Relaxed structures: Sr4BiP2

In Sr4BiP2, one Sr atom in 16 was replaced by Ba, La or Eu. All runs used one cell of 28 atoms, in which the atoms and the lattice relaxed.

Sr4BiP2 (I-42d), relaxed in PBEsol:
{"group": "I-42d", "cell": {"a": 9.49, "c": 9.378}, "sites": [["Bi", "4a", 0, 0, 0], ["P", "8d", 0.1239, 0.75, 0.625], ["Sr", "16e", 0.0724, 0.6723, 0.9325]]}

Ba substituting for Sr in Sr4BiP2 (I-42d), 1 in 16, relaxed in PBEsol:
28
Lattice="0.0096 0.0292 -9.4111 0.0718 9.5186 -0.0296 9.5208 0.0719 -0.0098" pbc="T T T"
Bi 9.518 9.612 -9.44
Ba 3.106 0.8 -8.784
Sr 6.438 8.888 -8.821
P 3.645 7.173 -8.27
P 6.025 2.482 -8.232
Sr 3.197 4.18 -7.733
Sr 6.473 5.53 -7.71
Bi 0.072 4.768 -7.072
Sr 8.835 1.742 -6.426
Sr 0.732 7.888 -6.437
P 7.196 8.417 -5.933
P 2.392 1.202 -5.804
Sr 4.13 7.917 -5.375
Sr 5.472 1.689 -5.348
Bi 4.815 4.809 -4.73
Sr 1.706 4.069 -4.097
Sr 7.926 5.498 -4.081
P 1.219 7.152 -3.553
P 8.356 2.443 -3.534
Sr 1.622 0.689 -2.966
Sr 7.96 8.895 -3.041
Bi 4.849 9.546 -2.438
Sr 4.115 6.434 -1.753
Sr 5.509 3.153 -1.743
P 2.415 3.641 -1.207
P 7.184 5.988 -1.196
Sr 8.875 3.205 -0.657
Sr 0.727 6.401 -0.663

Ba substituting for Sr in Sr4BiP2 (I-42d), 1 in 16, relaxed in r2SCAN:
28
Lattice="0.0149 0.0327 -9.5434 0.0715 9.66 -0.0332 9.6649 0.0716 -0.0152" pbc="T T T"
Bi 9.666 9.751 -9.585
Ba 3.151 0.811 -8.906
Sr 6.549 9.032 -8.949
P 3.741 7.282 -8.391
P 6.098 2.523 -8.348
Sr 3.243 4.274 -7.851
Sr 6.586 5.602 -7.827
Bi 0.079 4.841 -7.172
Sr 8.977 1.776 -6.521
Sr 0.73 8.001 -6.522
P 7.309 8.571 -6.026
P 2.427 1.195 -5.881
Sr 4.215 8.032 -5.464
Sr 5.543 1.726 -5.429
Bi 4.89 4.885 -4.798
Sr 1.742 4.134 -4.153
Sr 8.044 5.562 -4.137
P 8.508 2.478 -3.589
P 1.205 7.255 -3.604
Sr 8.069 9.041 -3.098
Sr 1.65 0.679 -3.018
Bi 4.92 9.69 -2.48
Sr 5.581 3.195 -1.764
Sr 4.188 6.538 -1.778
P 2.452 3.719 -1.223
P 7.292 6.044 -1.218
Sr 9.022 3.24 -0.677
Sr 0.721 6.499 -0.681

Ba substituting for Sr in Sr4BiP2 (I-42d), 1 in 16, relaxed in HSE06:
28
Lattice="0.0193 0.0527 -9.5187 0.1547 9.6577 -0.0532 9.6637 0.1548 -0.0195" pbc="T T T"
Bi 9.581 0.206 -9.527
Sr 6.631 9.066 -8.95
Ba 3.138 0.88 -8.874
P 3.801 7.353 -8.393
P 6.134 2.579 -8.324
Sr 3.308 4.364 -7.862
Sr 6.646 5.656 -7.821
Bi 0.145 4.849 -7.162
Sr 8.973 1.883 -6.506
Sr 0.816 8.009 -6.514
P 7.388 8.625 -6.035
P 2.445 1.223 -5.846
Sr 4.303 8.079 -5.484
Sr 5.547 1.766 -5.428
Bi 4.939 4.928 -4.81
Sr 1.802 4.135 -4.153
Sr 8.082 5.644 -4.129
P 8.517 2.556 -3.582
P 1.267 7.267 -3.599
Sr 8.149 9.13 -3.125
Sr 1.633 0.688 -3.013
Bi 4.99 9.735 -2.504
Sr 5.626 3.231 -1.764
Sr 4.223 6.589 -1.793
P 2.49 3.741 -1.225
P 7.336 6.118 -1.218
Sr 9.069 3.336 -0.701
Sr 0.76 6.504 -0.696

La substituting for Sr in Sr4BiP2 (I-42d), 1 in 16, relaxed in PBEsol:
28
Lattice="-0.0173 -0.0174 -9.3852 -0.0319 9.4607 0.0176 9.4982 -0.0318 0.0175" pbc="T T T"
Bi 0.038 0.018 -9.383
La 3.109 0.63 -8.701
Sr 6.4 8.72 -8.723
P 5.74 2.271 -8.222
P 3.512 7.189 -8.219
Sr 3.051 4.069 -7.654
Sr 6.344 5.329 -7.653
Bi 9.441 4.67 -7.018
Sr 8.836 1.568 -6.378
Sr 0.626 7.786 -6.372
P 2.397 1.112 -5.949
P 7.088 8.26 -5.818
Sr 5.442 1.595 -5.31
Sr 4.037 7.79 -5.295
Bi 4.709 4.683 -4.681
Sr 1.602 4.078 -4.018
Sr 7.815 5.391 -4.04
P 8.351 2.336 -3.507
P 1.146 7.092 -3.497
Sr 1.654 0.679 -3.009
Sr 7.827 8.762 -2.937
Bi 4.741 -0.009 -2.304
Sr 5.429 3.095 -1.718
Sr 4.043 6.349 -1.689
P 2.375 3.493 -1.134
P 7.091 5.872 -1.136
Sr 8.818 3.074 -0.626
Sr 0.644 6.389 -0.62

La substituting for Sr in Sr4BiP2 (I-42d), 1 in 16, relaxed in r2SCAN:
28
Lattice="-0.0183 -0.0083 -9.5171 -0.033 9.6012 0.0084 9.6362 -0.033 0.0185" pbc="T T T"
Sr 6.503 8.865 -8.851
La 3.147 0.611 -8.803
P 5.796 2.308 -8.338
P 3.59 7.3 -8.336
Sr 3.088 4.145 -7.773
Sr 6.442 5.401 -7.768
Bi 9.577 4.743 -7.122
Sr 8.981 1.602 -6.466
Sr 0.617 7.898 -6.464
P 2.432 1.099 -6.033
P 7.189 8.412 -5.909
Sr 5.508 1.627 -5.39
Sr 4.106 7.9 -5.378
Bi 4.778 4.755 -4.752
Sr 1.63 4.165 -4.078
Sr 7.919 5.461 -4.094
P 8.504 2.375 -3.563
P 1.135 7.207 -3.556
Sr 1.689 0.686 -3.054
Sr 7.939 8.912 -2.996
Bi 4.815 -0.005 -2.337
Sr 5.483 3.139 -1.734
Sr 4.115 6.456 -1.712
P 2.403 3.609 -1.162
P 7.193 5.93 -1.153
Sr 8.959 3.113 -0.647
Sr 0.639 6.49 -0.644
Bi 0.056 0.037 0

La substituting for Sr in Sr4BiP2 (I-42d), 1 in 16, relaxed in HSE06:
28
Lattice="-0.0232 -0.0063 -9.4993 -0.0431 9.601 0.0063 9.6418 -0.0431 0.0234" pbc="T T T"
La 3.141 0.596 -8.774
Sr 6.501 8.855 -8.825
P 5.76 2.293 -8.33
P 3.579 7.3 -8.321
Sr 3.072 4.143 -7.763
Sr 6.434 5.385 -7.756
Bi 9.566 4.727 -7.106
Sr 8.998 1.587 -6.442
Sr 0.599 7.891 -6.447
P 2.433 1.089 -6.022
P 7.179 8.41 -5.889
Sr 5.51 1.618 -5.387
Sr 4.094 7.888 -5.374
Bi 4.77 4.741 -4.743
Sr 1.621 4.177 -4.06
Sr 7.909 5.459 -4.076
P 8.519 2.376 -3.56
P 1.13 7.21 -3.552
Sr 1.701 0.688 -3.052
Sr 7.939 8.917 -2.994
Bi 4.828 -0.003 -2.323
Sr 5.473 3.142 -1.726
Sr 4.116 6.458 -1.7
P 2.397 3.612 -1.16
P 7.191 5.919 -1.142
Sr 8.961 3.104 -0.652
Sr 0.631 6.501 -0.653
Bi 0.057 0.045 -0.002

Eu substituting for Sr in Sr4BiP2 (I-42d), 1 in 16, spin-polarized, relaxed in PBEsol:
28
Lattice="-0.0166 -0.0179 -9.3606 -0.0585 9.464 0.0182 9.4648 -0.0585 0.0168" pbc="T T T"
Bi 0.088 0.026 -9.343
Eu 3.135 0.607 -8.694
Sr 6.351 8.706 -8.689
P 5.758 2.246 -8.208
P 3.478 7.157 -8.194
Sr 3.013 3.993 -7.638
Sr 6.292 5.324 -7.638
Bi 9.385 4.653 -6.994
Sr 8.794 1.543 -6.362
Sr 0.615 7.8 -6.359
P 2.38 1.099 -5.959
P 7.036 8.237 -5.79
Sr 5.421 1.575 -5.3
Sr 3.991 7.782 -5.283
Bi 4.667 4.665 -4.681
Sr 1.561 4.094 -4.016
Sr 7.767 5.382 -4.034
P 8.296 2.312 -3.492
P 1.13 7.105 -3.481
Sr 1.654 0.704 -2.998
Sr 7.78 8.735 -2.918
Bi 4.718 -0.022 -2.273
Sr 5.39 3.085 -1.715
Sr 4.005 6.33 -1.689
P 2.351 3.503 -1.155
P 7.053 5.871 -1.136
Sr 8.759 3.051 -0.613
Sr 0.638 6.389 -0.606

Eu substituting for Sr in Sr4BiP2 (I-42d), 1 in 16, spin-polarized, relaxed in r2SCAN:
28
Lattice="-0.016 -0.0107 -9.4905 -0.0549 9.608 0.0108 9.6027 -0.0549 0.0162" pbc="T T T"
Bi 0.079 0.033 -9.473
Eu 3.173 0.595 -8.798
Sr 6.452 8.857 -8.813
P 5.834 2.292 -8.323
P 3.56 7.257 -8.31
Sr 3.057 4.066 -7.755
Sr 6.395 5.403 -7.752
Bi 9.529 4.734 -7.097
Sr 0.609 7.919 -6.45
Sr 8.935 1.586 -6.45
P 2.411 1.097 -6.034
P 7.139 8.393 -5.878
Sr 5.487 1.61 -5.38
Sr 4.059 7.896 -5.364
Bi 4.74 4.742 -4.75
Sr 1.593 4.177 -4.077
Sr 7.875 5.458 -4.088
P 8.442 2.355 -3.545
P 1.125 7.22 -3.54
Sr 1.687 0.71 -3.036
Sr 7.896 8.887 -2.974
Bi 4.794 -0.018 -2.311
Sr 5.452 3.128 -1.732
Sr 4.083 6.44 -1.713
P 2.382 3.618 -1.186
P 7.161 5.938 -1.155
Sr 8.902 3.098 -0.632
Sr 0.642 6.492 -0.627
